Crystal record: Sr2TlInBr5Cl (P1)

Sr2TlInBr5Cl was derived from Sr2TlInBr6 (R3) by replacing 16.7% of the Br by Cl in an ordered pattern.

The geometry is from r2SCAN (our DFT code, 500 eV cutoff). Single-point runs followed with G0W0@PBE (VASP). Values from PBEsol (our DFT code) follow a separate relaxation.

Computing times, on virtual CPUs of a shared AMD EPYC server
Method | k-points | One run
r2SCAN (our DFT code) | 4×4×4 | 2.8 min on 1 CPU
PBEsol (our DFT code) | 4×4×4 | 88 s on 1 CPU
r2SCAN (our DFT code, second run) | 4×4×4 | 84 s on 1 CPU
DSH (VASP) | 2×2×2 | not given
HSE06 (our DFT code) | 2×2×2 | 43 s on 1 CPU
G0W0@PBE (VASP) | 2×2×2 | not given
evGW0@r2SCAN (VASP) | 2×2×2 | not given
One run is the wall time to compute the 10-atom cell from scratch, at fixed geometry with those k-points, plus any analysis of its bands, orbitals and charges, which differs between methods. One run of DSH (VASP) leaves out the run for its permittivity.

The G0W0@PBE gap is rough, as its basis and k-mesh aren't fully converged. Spin-orbit coupling is left out of the properties listed below, though the crystal holds Tl. The formation energy's elemental references include the Br2 molecule.

{"space_group": "P1 (No. 1)", "abc_angstrom": [8.021, 8.063, 8.133], "angles": [91.84, 118.2, 118.83], "sites": [["Cl", "1a", 0.7209, 0.1403, 0.6593], ["Br", "1a", 0.0846, 0.9402, 0.6417], ["Br", "1a", 0.5113, 0.5776, 0.6593], ["Br", "1a", 0.0804, 0.647, 0.1646], ["Br", "1a", 0.7145, 0.0712, 0.1508], ["Br", "1a", 0.5114, 0.4324, 0.1618], ["Sr", "1a", 0.5823, 0.7991, 0.3766], ["Sr", "1a", 0.5832, 0.2878, 0.8606], ["In", "1a", 0.9911, 0.4944, 0.5014], ["Tl", "1a", 0.0084, 0.0042, 0.0062]]}

At 0 K, r2SCAN finds no imaginary vibration at the zone centre.

Property | r2SCAN | G0W0@PBE | PBEsol
Band gap (eV) | 3.92 | 5.33 | 3.43
Formation energy (eV/atom) | −1.919 | n/a | −1.696
Volume per atom (Å³) | 38.23 | n/a | 36.71
Mean static permittivity | 11.7 | n/a | 10.4

In r2SCAN the gap is nearly direct; the valence edge is mainly Br p and In s. The self-consistent evGW0@r2SCAN in the program VASP gives a band gap of 5.73 eV.